Relaxed structures: KNbO3

In KNbO3, every K atom was replaced by Na or Cs. Each began in the structure of KNbO3, and the atoms and the lattice relaxed within its symmetry.

KNbO3 (P4mm), relaxed in AM05 (Quantum ESPRESSO):
{"group": "P4mm", "cell": {"a": 3.968, "c": 4.11}, "sites": [["K", "1a", 0, 0, 0.9978], ["Nb", "1b", 0.5, 0.5, 0.4813], ["O", "1b", 0.5, 0.5, 0.0332], ["O", "2c", 0, 0.5, 0.5263]]}

KNbO3 (P4mm), relaxed in OFR2 (VASP):
{"group": "P4mm", "cell": {"a": 3.97, "c": 4.076}, "sites": [["K", "1a", 0, 0, 0.0005], ["Nb", "1b", 0.5, 0.5, 0.4844], ["O", "1b", 0.5, 0.5, 0.0288], ["O", "2c", 0, 0.5, 0.5256]]}

KNbO3 (P4mm), relaxed in SCAN (GPAW):
{"group": "P4mm", "cell": {"a": 3.962, "c": 4.097}, "sites": [["K", "1a", 0, 0, 0.0014], ["Nb", "1b", 0.5, 0.5, 0.4814], ["O", "1b", 0.5, 0.5, 0.0347], ["O", "2c", 0, 0.5, 0.5237]]}

KNbO3 (P4mm), relaxed in TPSSh (VASP):
{"group": "P4mm", "cell": {"a": 3.985, "c": 4.086}, "sites": [["K", "1a", 0, 0, 0.0013], ["Nb", "1b", 0.5, 0.5, 0.4849], ["O", "1b", 0.5, 0.5, 0.03], ["O", "2c", 0, 0.5, 0.5243]]}

NaNbO3 (P4mm), unstable to distortion according to a learned potential, relaxed in OFR2 (VASP):
{"group": "P4mm", "cell": {"a": 3.91, "c": 4.044}, "sites": [["Na", "1a", 0, 0, 0.9478], ["Nb", "1b", 0.5, 0.5, 0.4884], ["O", "1b", 0.5, 0.5, 0.0332], ["O", "2c", 0, 0.5, 0.5478]]}

NaNbO3 (P4mm), unstable to distortion according to a learned potential, relaxed in TPSSh (VASP):
{"group": "P4mm", "cell": {"a": 3.931, "c": 4.044}, "sites": [["Na", "1a", 0, 0, 0.9529], ["Nb", "1b", 0.5, 0.5, 0.4903], ["O", "1b", 0.5, 0.5, 0.0338], ["O", "2c", 0, 0.5, 0.5439]]}

CsNbO3 (P4mm), relaxed in AM05 (Quantum ESPRESSO):
{"group": "P4mm", "cell": {"a": 3.822, "c": 6.152}, "sites": [["Cs", "1a", 0, 0, 0.9245], ["Nb", "1b", 0.5, 0.5, 0.4401], ["O", "1b", 0.5, 0.5, 0.1512], ["O", "2c", 0, 0.5, 0.5246]]}

CsNbO3 (P4mm), relaxed in OFR2 (VASP):
{"group": "P4mm", "cell": {"a": 3.823, "c": 6.031}, "sites": [["Cs", "1a", 0, 0, 0.9287], ["Nb", "1b", 0.5, 0.5, 0.4402], ["O", "1b", 0.5, 0.5, 0.1444], ["O", "2c", 0, 0.5, 0.5258]]}

CsNbO3 (P4mm), relaxed in SCAN (GPAW):
{"group": "P4mm", "cell": {"a": 3.82, "c": 6.094}, "sites": [["Cs", "1a", 0, 0, 0.9257], ["Nb", "1b", 0.5, 0.5, 0.4394], ["O", "1b", 0.5, 0.5, 0.1509], ["O", "2c", 0, 0.5, 0.5245]]}

CsNbO3 (P4mm), relaxed in TPSSh (VASP):
{"group": "P4mm", "cell": {"a": 3.836, "c": 6.174}, "sites": [["Cs", "1a", 0, 0, 0.925], ["Nb", "1b", 0.5, 0.5, 0.4401], ["O", "1b", 0.5, 0.5, 0.1518], ["O", "2c", 0, 0.5, 0.524]]}
